Relaxed structures: NbOBr2

In a sheet of NbOBr2, one Nb atom in 8 was replaced by V, In or Sb. All runs used one cell of 32 atoms, in which the atoms and the in-plane lattice relaxed.

A sheet of NbOBr2, relaxed in HSE06:
32
Lattice="7.7897 7.016 0 -7.7897 7.016 0 0 0 17.2436" pbc="T T F"
Br -0.144 3.508 6.534
Br 3.751 3.508 6.534
Br -0.144 10.524 6.534
Br 3.751 10.524 6.534
Br -4.071 7.016 6.865
Br -0.176 7.016 6.865
Br 3.719 7.016 6.865
Br 7.614 7.016 6.865
O -2.086 1.969 8.622
Nb 0.026 2.011 8.622
O 1.809 1.969 8.622
Nb -3.869 5.005 8.622
O -2.086 5.047 8.622
Nb 0.026 5.005 8.622
O 1.809 5.047 8.622
Nb 3.921 5.005 8.622
Nb -3.869 9.027 8.622
O -2.086 8.985 8.622
Nb 0.026 9.027 8.622
O 1.809 8.985 8.622
Nb 3.921 9.027 8.622
Nb 0.026 12.021 8.622
O -2.086 12.063 8.622
O 1.809 12.063 8.622
Br -4.071 7.016 10.379
Br -0.176 7.016 10.379
Br 3.719 7.016 10.379
Br 7.614 7.016 10.379
Br -0.144 3.508 10.71
Br 3.751 3.508 10.71
Br -0.144 10.524 10.71
Br 3.751 10.524 10.71

A sheet of NbOBr2, relaxed in PBEsol:
32
Lattice="7.7377 6.9672 0 -7.7377 6.9672 0 0 0 17.2436" pbc="T T F"
Br -0.139 3.484 6.539
Br 3.729 3.484 6.539
Br -0.139 10.451 6.539
Br 3.729 10.451 6.539
Br -4.034 6.967 6.859
Br -0.165 6.967 6.859
Br 3.704 6.967 6.859
Br 7.573 6.967 6.859
O -2.052 1.936 8.622
O 1.817 1.936 8.622
Nb -0.007 1.984 8.622
Nb -3.876 4.983 8.622
O -2.052 5.031 8.622
Nb -0.007 4.983 8.622
O 1.817 5.031 8.622
Nb 3.862 4.983 8.622
O -2.052 8.904 8.622
O 1.817 8.904 8.622
Nb -3.876 8.952 8.622
Nb -0.007 8.952 8.622
Nb 3.862 8.952 8.622
Nb -0.007 11.95 8.622
O -2.052 11.998 8.622
O 1.817 11.998 8.622
Br -4.034 6.967 10.385
Br -0.165 6.967 10.385
Br 3.704 6.967 10.385
Br 7.573 6.967 10.385
Br -0.139 3.484 10.704
Br 3.729 3.484 10.704
Br -0.139 10.451 10.704
Br 3.729 10.451 10.704

A sheet of NbOBr2, relaxed in r2SCAN:
32
Lattice="7.7878 7.0396 0 -7.7878 7.0396 0 0 0 17.2436" pbc="T T F"
Br -0.143 3.52 6.521
Br 3.751 3.52 6.521
Br -0.143 10.559 6.521
Br 3.751 10.559 6.521
Br -4.065 7.04 6.851
Br -0.171 7.04 6.851
Br 3.723 7.04 6.851
Br 7.617 7.04 6.851
O -2.076 1.971 8.622
Nb 0.011 2.013 8.622
O 1.818 1.971 8.622
Nb -3.883 5.027 8.622
Nb 0.011 5.027 8.622
Nb 3.905 5.027 8.622
O -2.076 5.068 8.622
O 1.818 5.068 8.622
O -2.076 9.011 8.622
O 1.818 9.011 8.622
Nb -3.883 9.052 8.622
Nb 0.011 9.052 8.622
Nb 3.905 9.052 8.622
O -2.076 12.108 8.622
Nb 0.011 12.066 8.622
O 1.818 12.108 8.622
Br -4.065 7.04 10.392
Br -0.171 7.04 10.392
Br 3.723 7.04 10.392
Br 7.617 7.04 10.392
Br -0.143 3.52 10.722
Br 3.751 3.52 10.722
Br -0.143 10.559 10.722
Br 3.751 10.559 10.722

V substituting for Nb in a sheet of NbOBr2, 1 in 8, relaxed in HSE06:
32
Lattice="7.746 6.9782 0 -7.768 7.0027 0 0 0 17.2436" pbc="T T F"
Br -0.117 3.5 6.532
Br -0.2 10.49 6.534
Br 3.72 10.465 6.533
Br 3.723 3.541 6.597
Br 3.699 6.945 6.912
Br -4.066 7.007 6.878
Br -0.167 6.993 6.865
Br 7.529 6.973 6.864
O 1.809 1.926 8.622
O -2.062 1.978 8.622
Nb 0.019 2.006 8.622
Nb -3.832 4.977 8.622
O -2.068 5.024 8.622
Nb 0.1 4.99 8.622
O 1.861 5.013 8.622
V 3.921 5.001 8.622
O -2.106 8.943 8.622
Nb -3.879 9.037 8.622
Nb 0.013 8.996 8.622
O 1.789 8.976 8.622
Nb 3.897 8.953 8.622
O -2.211 12.003 8.622
Nb -0.011 11.983 8.622
O 1.752 12.017 8.622
Br 3.699 6.945 10.331
Br -4.066 7.007 10.366
Br -0.167 6.993 10.379
Br 7.529 6.973 10.38
Br 3.723 3.541 10.647
Br -0.117 3.5 10.712
Br -0.2 10.49 10.709
Br 3.72 10.465 10.711

V substituting for Nb in a sheet of NbOBr2, 1 in 8, relaxed in PBEsol:
32
Lattice="7.6839 6.924 0 -7.7086 6.9514 0 0 0 17.2436" pbc="T T F"
Br -0.104 3.478 6.537
Br -0.205 10.42 6.539
Br 3.693 10.391 6.54
Br 3.698 3.532 6.599
Br -4.021 6.95 6.865
Br -0.143 6.941 6.857
Br 3.676 6.877 6.921
Br 7.46 6.921 6.859
O -2.038 1.949 8.622
O 1.806 1.872 8.622
Nb -0.03 1.984 8.622
Nb -3.818 4.962 8.622
O -2.02 4.998 8.622
Nb 0.083 4.971 8.622
O 1.881 4.98 8.622
V 3.87 4.953 8.622
O -2.07 8.847 8.622
Nb -0.047 8.921 8.622
O 1.782 8.896 8.622
Nb 3.809 8.875 8.622
Nb -3.897 8.959 8.622
O -2.172 11.922 8.622
Nb -0.033 11.912 8.622
O 1.761 11.939 8.622
Br 3.676 6.877 10.322
Br -4.021 6.95 10.378
Br -0.143 6.941 10.386
Br 7.46 6.921 10.385
Br 3.698 3.532 10.645
Br -0.104 3.478 10.707
Br -0.205 10.42 10.705
Br 3.693 10.391 10.704

V substituting for Nb in a sheet of NbOBr2, 1 in 8, relaxed in r2SCAN:
32
Lattice="7.7388 6.9981 0 -7.7618 7.0237 0 0 0 17.2436" pbc="T T F"
Br -0.112 3.512 6.519
Br -0.204 10.526 6.522
Br 3.717 10.498 6.521
Br 3.721 3.558 6.586
Br -4.055 7.022 6.858
Br -0.155 7.013 6.851
Br 3.697 6.96 6.905
Br 7.52 6.993 6.85
O 1.811 1.916 8.622
O -2.058 1.98 8.622
Nb -0.004 2.011 8.622
Nb -3.836 5.001 8.622
O -2.049 5.041 8.622
Nb 0.093 5.012 8.622
O 1.878 5.029 8.622
V 3.906 5.009 8.622
O -2.091 8.96 8.622
Nb -0.015 9.021 8.622
O 1.791 9 8.622
Nb 3.866 8.975 8.622
Nb -3.896 9.053 8.622
O -2.201 12.046 8.622
Nb -0.019 12.027 8.622
O 1.763 12.055 8.622
Br 3.697 6.96 10.339
Br -4.055 7.022 10.385
Br -0.155 7.013 10.393
Br 7.52 6.993 10.393
Br -0.112 3.512 10.725
Br 3.721 3.558 10.657
Br -0.204 10.526 10.722
Br 3.717 10.498 10.723

In substituting for Nb in a sheet of NbOBr2, 1 in 8, relaxed in HSE06:
32
Lattice="7.7663 7.2026 0 -7.7153 7.146 0 0 0 17.2436" pbc="T T F"
Br -0.145 3.573 6.546
Br -0.05 10.736 6.542
Br 3.794 10.757 6.523
Br 3.738 3.477 6.665
Br -3.999 7.111 6.816
Br 3.772 7.34 6.769
Br -0.172 7.208 6.879
Br 7.68 7.226 6.88
O -2.034 2.016 8.622
O 1.853 2.004 8.622
Nb 0.039 2.058 8.622
Nb -3.965 5.009 8.622
Nb -0.084 5.101 8.622
O -2.102 5.221 8.622
O 1.7 5.232 8.622
In 3.774 5.472 8.622
Nb -3.835 8.917 8.622
O -2.083 9.105 8.622
Nb 0.08 9.228 8.622
O 1.859 9.192 8.622
Nb 3.943 9.27 8.622
O -1.876 12.343 8.622
Nb -0.083 12.268 8.622
O 1.923 12.386 8.622
Br -3.999 7.111 10.428
Br -0.172 7.208 10.365
Br 7.68 7.226 10.364
Br 3.772 7.34 10.474
Br 3.738 3.477 10.578
Br -0.145 3.573 10.697
Br -0.05 10.736 10.702
Br 3.794 10.757 10.72

In substituting for Nb in a sheet of NbOBr2, 1 in 8, relaxed in PBEsol:
32
Lattice="7.7575 7.0554 0 -7.7346 7.0303 0 0 0 17.2436" pbc="T T F"
Br -0.067 10.51 6.545
Br -0.157 3.47 6.55
Br -4.012 7.004 6.615
Br 3.754 10.663 6.582
Br -3.979 10.419 6.73
Br -0.142 7.037 6.85
Br 3.764 7.245 6.803
Br 7.62 7.052 6.858
O 1.863 1.831 8.622
O -2.051 2.014 8.622
Nb 0.041 1.961 8.622
Nb -0.091 4.991 8.622
O 1.691 5.141 8.622
O -2.107 5.218 8.622
Nb -3.984 5.296 8.622
In 3.766 5.293 8.622
Nb -3.851 8.545 8.622
O -2.064 8.768 8.622
Nb 0.036 9.007 8.622
O 1.856 9.022 8.622
Nb 3.904 9.158 8.622
Nb -0.111 12.028 8.622
O -1.902 12.131 8.622
O 1.886 12.275 8.622
Br -0.142 7.037 10.394
Br 7.62 7.052 10.386
Br 3.764 7.245 10.441
Br -3.979 10.419 10.514
Br -4.012 7.004 10.629
Br -0.157 3.47 10.693
Br -0.067 10.51 10.699
Br 3.754 10.663 10.661

In substituting for Nb in a sheet of NbOBr2, 1 in 8, relaxed in r2SCAN:
32
Lattice="7.7917 7.1381 0 -7.7597 7.1028 0 0 0 17.2436" pbc="T T F"
Br -0.151 3.519 6.533
Br -0.07 10.637 6.527
Br -4.026 7.078 6.618
Br 3.778 10.76 6.569
Br -3.989 10.542 6.718
Br -0.139 7.125 6.84
Br 7.658 7.145 6.846
Br 3.778 7.305 6.798
O 1.866 1.868 8.622
O -2.063 2.032 8.622
Nb 0.055 2.001 8.622
Nb -0.081 5.048 8.622
O 1.701 5.196 8.622
Nb -3.995 5.319 8.622
O -2.115 5.252 8.622
In 3.785 5.347 8.622
Nb -3.851 8.648 8.622
O -2.081 8.874 8.622
Nb 0.055 9.126 8.622
O 1.859 9.133 8.622
Nb 3.938 9.243 8.622
Nb -0.108 12.163 8.622
O -1.9 12.264 8.622
O 1.904 12.386 8.622
Br -0.139 7.125 10.404
Br 7.658 7.145 10.397
Br 3.778 7.305 10.446
Br -3.989 10.542 10.526
Br -4.026 7.078 10.626
Br -0.151 3.519 10.711
Br -0.07 10.637 10.717
Br 3.778 10.76 10.675

Sb substituting for Nb in a sheet of NbOBr2, 1 in 8, relaxed in HSE06:
32
Lattice="7.9106 7.3 0 -7.8368 7.2192 0 0 0 17.2436" pbc="T T F"
Br 3.827 10.932 6.524
Br -0.171 3.588 6.553
Br -0.05 10.833 6.559
Br 3.923 7.534 6.739
Br -4.026 10.643 6.686
Br -4.118 7.148 6.831
Br -0.216 7.282 6.887
Br 7.836 7.319 6.886
O 1.867 2.013 8.622
O -2.094 2.09 8.622
Nb 0.083 2.055 8.622
Nb -3.997 5.097 8.622
Nb -0.087 5.12 8.622
O -2.212 5.289 8.622
O 1.616 5.366 8.622
Sb 4.06 5.595 8.622
Nb -3.859 8.998 8.622
O -2.116 9.153 8.622
Nb 0.129 9.296 8.622
O 1.897 9.269 8.622
Nb 4.053 9.462 8.622
Nb 0.053 12.378 8.622
O 1.919 12.534 8.622
O -1.815 12.618 8.622
Br -4.118 7.148 10.412
Br -0.216 7.282 10.357
Br 7.836 7.319 10.358
Br 3.923 7.534 10.505
Br -4.026 10.643 10.558
Br -0.171 3.588 10.691
Br -0.05 10.833 10.685
Br 3.827 10.932 10.719

Sb substituting for Nb in a sheet of NbOBr2, 1 in 8, relaxed in PBEsol:
32
Lattice="7.797 7.2016 0 -7.7616 7.1622 0 0 0 17.2436" pbc="T T F"
Br 3.785 10.831 6.541
Br -0.162 3.534 6.561
Br -0.053 10.704 6.559
Br 3.803 7.461 6.737
Br -3.987 10.583 6.739
Br -4.045 7.082 6.752
Br -0.204 7.186 6.875
Br 7.72 7.2 6.882
O 1.867 1.938 8.622
O -2.053 2.04 8.622
Nb 0.041 1.995 8.622
Nb -3.991 5.13 8.622
Nb -0.135 5.064 8.622
O -2.127 5.307 8.622
O 1.631 5.362 8.622
Sb 3.805 5.504 8.622
Nb -3.854 8.828 8.622
O -2.068 9.024 8.622
Nb 0.057 9.167 8.622
O 1.873 9.166 8.622
Nb 3.937 9.353 8.622
Nb -0.047 12.237 8.622
O -1.848 12.47 8.622
O 1.906 12.468 8.622
Br -0.204 7.186 10.369
Br 7.72 7.2 10.362
Br -4.045 7.082 10.491
Br 3.803 7.461 10.507
Br -3.987 10.583 10.505
Br -0.162 3.534 10.682
Br -0.053 10.704 10.684
Br 3.785 10.831 10.703

Sb substituting for Nb in a sheet of NbOBr2, 1 in 8, relaxed in r2SCAN:
32
Lattice="7.862 7.3028 0 -7.8119 7.2473 0 0 0 17.2436" pbc="T T F"
Br -0.167 3.59 6.543
Br -0.063 10.853 6.546
Br 3.804 10.953 6.514
Br 3.857 7.539 6.729
Br -4.013 10.713 6.711
Br -4.085 7.172 6.803
Br -0.212 7.29 6.868
Br 7.787 7.315 6.871
Nb 0.06 2.042 8.622
O 1.868 1.996 8.622
O -2.078 2.075 8.622
Nb -3.997 5.123 8.622
Nb -0.103 5.129 8.622
O -2.173 5.323 8.622
O 1.632 5.406 8.622
Sb 3.948 5.595 8.622
Nb -3.862 8.998 8.622
O -2.09 9.171 8.622
Nb 0.086 9.302 8.622
O 1.883 9.286 8.622
Nb 3.994 9.47 8.622
Nb 0 12.4 8.622
O -1.845 12.648 8.622
O 1.91 12.582 8.622
Br -4.085 7.172 10.441
Br -0.212 7.29 10.376
Br 7.787 7.315 10.373
Br 3.857 7.539 10.514
Br -4.013 10.713 10.533
Br -0.167 3.59 10.701
Br -0.063 10.853 10.698
Br 3.804 10.953 10.73
